Monoclinic Ba2SrSnSe3S from first principles

This crystal was modelled from Ba2CaSnSe4 (P2/m) by replacing 25% of the Se by S in an ordered pattern, then replacing Ca by Sr.

PBEsol: plane-wave DFT, gave the structure
HSE06: hybrid DFT, relaxed for itself
PET-MAD-S 1.6: machine-learned potential, relaxed for itself

Computing times, on virtual CPUs of a shared Intel Xeon server
Method | k-points | One run
PBEsol | 4×6×4 | 2.3 min on 2 CPUs
r2SCAN | 4×6×4 | 2.8 min on 1 CPU
HSE06 | 2×4×2 | 4.5 min on 1 CPU
PET-MAD-S 1.6 | n/a | under 1 s on 1 CPU
One run is the wall time to compute the 8-atom cell from scratch, at fixed geometry with those k-points, plus any analysis of its bands, orbitals and charges, which differs between methods. Semilocal runs correct the energies, forces and stresses of HSE06 for a coarse k-mesh, and a single run's time leaves them out.

The formation energy's elemental references include the S8 molecule. The HSE06 k-mesh is coarse, which can put its gap about 0.05 eV off.

data_Ba2SrSnSe3S
_symmetry_space_group_name_H-M 'Pm'
_symmetry_Int_Tables_number 6
_cell_length_a 7.678
_cell_length_b 4.419
_cell_length_c 7.723
_cell_angle_alpha 90
_cell_angle_beta 109.55
_cell_angle_gamma 90
loop_
_atom_site_label
_atom_site_fract_x
_atom_site_fract_y
_atom_site_fract_z
Sr1 0.4913 0.5 0.9906
S1 0.2586 0 0.7617
Se1 0.7324 0 0.2517
Se2 0.267 0.5 0.2551
Se3 0.7323 0.5 0.7391
Sn1 0.5049 0 0.4936
Ba1 0.0005 0 0.9983
Ba2 0.0131 0.5 0.51

At 0 K, PBEsol finds no imaginary vibration at the zone centre, though r2SCAN in a DFT program finds a vibration that is very soft or unstable.

Band gap (eV): PBEsol gives 1.55, HSE06 gives 2.41
Formation energy (eV/atom): PBEsol gives −1.657, HSE06 gives −1.786, PET-MAD-S 1.6 gives −1.894
Volume per atom (Å³): PBEsol gives 30.87, HSE06 gives 32.13, PET-MAD-S 1.6 gives 32.05
Bulk modulus (GPa): PBEsol gives 44
Shear modulus (GPa): PBEsol gives 24

In PBEsol the gap is indirect; the valence edge is mainly Se p and Sn s; the conduction edge is mainly Ba d and Sr d.